Relaxed structures: Ta2O5

In Ta2O5, one O atom in 20 (site 1 of 3) was replaced by N or F. All runs used one cell of 28 atoms, in which the atoms and the lattice relaxed.

N substituting for O (site 1 of 3) in Ta2O5 (Cmmm), 1 in 20, spin-polarized, relaxed in PBE:
28
Lattice="0 0 -7.7777 6.5391 1.8074 -3.8889 0.1478 -7.734 3.8889" pbc="T T T"
O 5.161 0.582 -9.722
O 5.81 -4.983 -7.797
Ta 5.257 -3.013 -7.775
O 3.353 -2.895 -7.771
Ta 5.184 0.856 -7.803
O 5.779 -1.122 -7.748
O 5.298 -3.143 -5.833
O 1.403 -2.876 -5.833
N 5.123 0.535 -5.833
Ta 1.518 -6.73 -3.89
O 3.416 -6.643 -3.902
O 5.81 -4.983 -3.87
O 0.95 -4.819 -3.888
Ta 5.257 -3.013 -3.892
Ta 1.434 -2.872 -3.889
O 3.353 -2.895 -3.896
O 5.779 -1.122 -3.919
O 0.873 -0.946 -3.91
Ta 5.184 0.856 -3.863
O 1.459 -6.75 -1.944
O 5.294 -3.093 -1.944
O 1.427 -2.855 -1.944
Ta 1.518 -6.73 0.001
O 3.416 -6.643 0.013
O 0.95 -4.819 -0.001
Ta 1.434 -2.872 0
O 0.873 -0.946 0.021
O 1.455 -6.771 1.944

F substituting for O (site 1 of 3) in Ta2O5 (Cmmm), 1 in 20, relaxed in PBE:
28
Lattice="0 0 -7.8226 6.5635 1.9298 -3.9113 0.0006 -7.7212 3.9113" pbc="T T T"
O 5.185 0.974 -9.778
O 5.697 -4.845 -7.863
Ta 5.207 0.965 -7.908
O 3.276 -2.905 -7.814
Ta 5.19 -2.899 -7.823
O 5.679 -0.947 -7.795
O 3.317 0.974 -7.764
O 1.312 -2.88 -5.867
O 5.225 -2.927 -5.867
F 5.278 0.959 -5.867
O 3.317 0.974 -3.97
Ta 1.386 -6.75 -3.909
O 0.843 -4.829 -3.916
O 5.697 -4.845 -3.871
Ta 1.374 -2.899 -3.91
O 3.276 -2.905 -3.92
Ta 5.19 -2.899 -3.911
O 0.831 -0.962 -3.908
O 5.679 -0.947 -3.939
Ta 5.207 0.965 -3.826
O 1.332 -6.766 -1.956
O 1.336 -2.889 -1.956
O 5.212 -2.871 -1.956
Ta 1.386 -6.75 -0.002
O 0.843 -4.829 0.004
Ta 1.374 -2.899 -0.001
O 0.831 -0.962 -0.004
O 1.417 -6.766 1.956
